Crystal record: BeCdHgSe3 (P3m1)

This crystal was modelled from MgCdHgSe3 (P3m1; itself made from CdSe by substitution) by replacing Mg by Be.

How was it computed?
The geometry is from r2SCAN (our DFT code, 500 eV cutoff) under symmetry constraints. Single-point runs followed with the hybrid HSE06 (VASP). Values from PBEsol (our DFT code) follow a separate relaxation.

Computing times, on virtual CPUs of a shared Intel Xeon (Granite Rapids) server
Method | k-points | One run
r2SCAN (our DFT code) | 6×6×2 | 47 s on 1 CPU
PBEsol (our DFT code) | 6×6×2 | 18 s on 1 CPU
r2SCAN+SOC (our DFT code) | 6×6×2 | 2.3 min on 2 CPUs
HSE06 (VASP) | 4×4×1 | not given
One run is the wall time to compute the 6-atom cell from scratch, at fixed geometry with those k-points, plus any analysis of its bands, orbitals and charges, which differs between methods.

Spin-orbit coupling is left out of the properties listed below, though the crystal holds Hg.

Where are the atoms?
The crystal is trigonal, P3m1 (No. 156), with a = 4.087 Å, c = 10.343 Å. Its sites are Be 1a (0, 0, 0.0035); Se 1c (2/3, 1/3, 0.9434), 1b (1/3, 2/3, 0.5743), 1a (0, 0, 0.2151); Cd 1b (1/3, 2/3, 0.3229); Hg 1c (2/3, 1/3, 0.6908). Be has 4 Se at 2.19 to 2.44 Å; Cd has 4 Se at 2.60 to 2.61 Å; Hg has 4 Se at 2.61 to 2.65 Å.

What does the calculation predict?
Band gap (eV): r2SCAN gives 0.65, HSE06 gives 1.16, PBEsol gives 0.21
Formation energy (eV/atom): r2SCAN gives −0.538, PBEsol gives −0.417
Volume per atom (Å³): r2SCAN gives 24.94, PBEsol gives 24.36
Bulk modulus (GPa): r2SCAN gives 55, PBEsol gives 55
Harmonic-mean electron mass (m_e): r2SCAN gives 0.085
Harmonic-mean hole mass (m_e): r2SCAN gives 0.20

In r2SCAN the gap is direct; the valence edge is mainly Se p; the conduction edge is mainly Hg s, Se s and Cd s.

What is known of its stability?
At 0 K, PBEsol finds no imaginary vibration at the zone centre.